CrRh2 (P63/mmc)

The starting structure is a calculated one from the Alexandria database (agm005541067).

How was it computed?
Structure relaxed by r2SCAN in our DFT code. Relaxed separately: the hybrid HSE06 (our DFT code), PBEsol (our DFT code) and the machine-learned potential SevenNet-l3i5.

Computing times, on virtual CPUs of a shared AMD EPYC server
Method | k-points | One run
r2SCAN (our DFT code) | 16×16×3 | 41 s on 1 CPU
r2SCAN (VASP) | 16×16×3 | not given
PBEsol (our DFT code) | 16×16×3 | 40 s on 1 CPU
r2SCAN+rVV10 (VASP) | 16×16×3 | not given
SCAN+rVV10 (VASP) | 16×16×3 | not given
HSE06 (our DFT code) | 13×13×3 | 33 s on 6 CPUs
SevenNet-l3i5 | n/a | under 1 s on 1 CPU
PBEsol+DMFT (w2dynamics) | 14×14×4 | not given
One run is the wall time to compute the 6-atom cell from scratch, at fixed geometry with those k-points, plus any analysis of its bands, orbitals and charges, which differs between methods. DMFT's k-points and times are for primitive cells, which can have fewer atoms, and one run covers its bands and all the iterations of its loop.

The properties listed below are for a state with no moment on Cr. HSE06 tends to make a metal's bands too wide and its moments too large, so a GGA is often nearer to measurement. The density of states is a broadened average over interpolated bands, and can be 20% or more from the value at the Fermi level itself.

Where are the atoms?
data_CrRh2
_symmetry_space_group_name_H-M 'P63/mmc'
_symmetry_Int_Tables_number 194
_cell_length_a 2.652
_cell_length_b 2.652
_cell_length_c 12.818
_cell_angle_alpha 90
_cell_angle_beta 90
_cell_angle_gamma 120
loop_
_atom_site_label
_atom_site_fract_x
_atom_site_fract_y
_atom_site_fract_z
Cr1 0 0 0.25
Rh1 0.3333 0.6667 0.0937

What is known of its stability?
At 0 K, PBEsol finds no imaginary vibration at the zone centre.

What does the calculation predict?
Property | r2SCAN | HSE06 | PBEsol | SevenNet-l3i5
Formation energy (eV/atom) | −0.016 | 0.249 | −0.114 | −0.109
Volume per atom (Å³) | 13.01 | 12.78 | 12.82 | 13.50
Bulk modulus (GPa) | n/a | 280 | 281 | 208
Density of states at E_F (states/eV per atom) | 0.74 | 0.54 | 0.80 | n/a
Shear modulus (GPa) | n/a | 158 | 155 | 68
Debye temperature from elasticity (K) | n/a | 533 | 528 | 357

It has no band gap in r2SCAN, and the states at the Fermi level are mainly Rh d and Cr d. It has none in HSE06 either. Dynamical mean-field theory (PBEsol+DMFT in w2dynamics; U = 4.5 eV and J = 0.7 eV on Cr d; U = 4.5 eV and J = 0.67 eV on Rh d) describes the paramagnet at 600 K. Such results depend on U and J. The paramagnet is a Fermi liquid. It has a mass enhancement of 1.3 and no large unscreened d moment.